Relaxed structures: BiSbS3

Sheets with different numbers of (0001) layers were taken from layered BiSbS3, stacked as in the bulk. Each sheet stands free in vacuum, and its atoms and in-plane lattice relaxed.

A sheet of BiSbS3 (R3m), 2 layers, relaxed in PBE+D3(BJ):
10
Lattice="3.9427 0 0 -1.9713 3.4145 0 0 0 28.6326" pbc="T T F"
S 0 2.276 6.461
Bi 1.971 1.138 7.952
S 0 0 9.843
Sb 0 2.276 11.619
S 1.971 1.138 13.023
S 0 0 15.611
Bi 0 2.276 17.104
S 1.971 1.138 18.99
Sb 0 0 20.771
S 0 2.276 22.174

A sheet of BiSbS3 (R3m), 3 layers, relaxed in PBE+D3(BJ):
15
Lattice="3.9437 0 0 -1.9718 3.4153 0 0 0 37.7274" pbc="T T F"
S 0 2.277 6.432
Bi 1.972 1.138 7.922
S 0 0 9.813
Sb 0 2.277 11.589
S 1.972 1.138 12.993
S 0 0 15.586
Bi 0 2.277 17.077
S 1.972 1.138 18.964
Sb 0 0 20.74
S 0 2.277 22.142
S 1.972 1.138 24.737
Bi 0 0 26.229
S 0 2.277 28.115
Sb 1.972 1.138 29.896
S 0 0 31.299
